Hexagonal K2NaP from first principles

This crystal was built from Na3P (P63/mmc) by replacing 66.7% of the Na by K in an ordered pattern.

Method
Structure relaxed by PBEsol in the program VASP. Also run on that structure: G0W0@PBE (VASP). Relaxed separately: the machine-learned potential SevenNet-0 and r2SCAN (GPAW).

Computing times, on virtual CPUs of a shared Intel Xeon server
Method | k-points | One run
PBEsol (VASP) | 6×6×3 | not given
r2SCAN (GPAW) | 6×6×3 | 2.9 min on 2 CPUs
HSE06@PBE (GPAW) | 3×3×2 | 78 s on 2 CPUs
G0W0@PBE (VASP) | 3×3×1 | not given
SevenNet-0 | n/a | under 1 s on 1 CPU
One run is the wall time to compute the 8-atom cell from scratch, at fixed geometry with those k-points, plus any analysis of its bands, orbitals and charges, which differs between methods.

A machine-learned potential finds that this structure, once disturbed, distorts and gains at least 18 meV per atom. The G0W0@PBE gap is rough, as its k-mesh is coarse. The formation energy's elemental references include orthorhombic P.

Structure
{"space_group": "P63mc (No. 186)", "abc_angstrom": [5.557, 5.557, 9.328], "angles": [90, 90, 120], "sites": [["K", "2a", 0, 0, 0.2421], ["Na", "2b", 0.6667, 0.3333, 0.0702], ["K", "2b", 0.6667, 0.3333, 0.4237], ["P", "2b", 0.3333, 0.6667, 0.264]]}

Properties
Method | Band gap (eV) | Formation energy (eV/atom) | Volume per atom (Å³)
PBEsol | 0.24 | −0.218 | 31.18
G0W0@PBE | 0.65 | n/a | n/a
SevenNet-0 | n/a | −0.230 | 32.48
r2SCAN | 0.64 | n/a | 31.54

Stability
At 0 K, PBEsol finds it unstable against strain, though LDA in the program GPAW finds no imaginary vibration at the zone centre.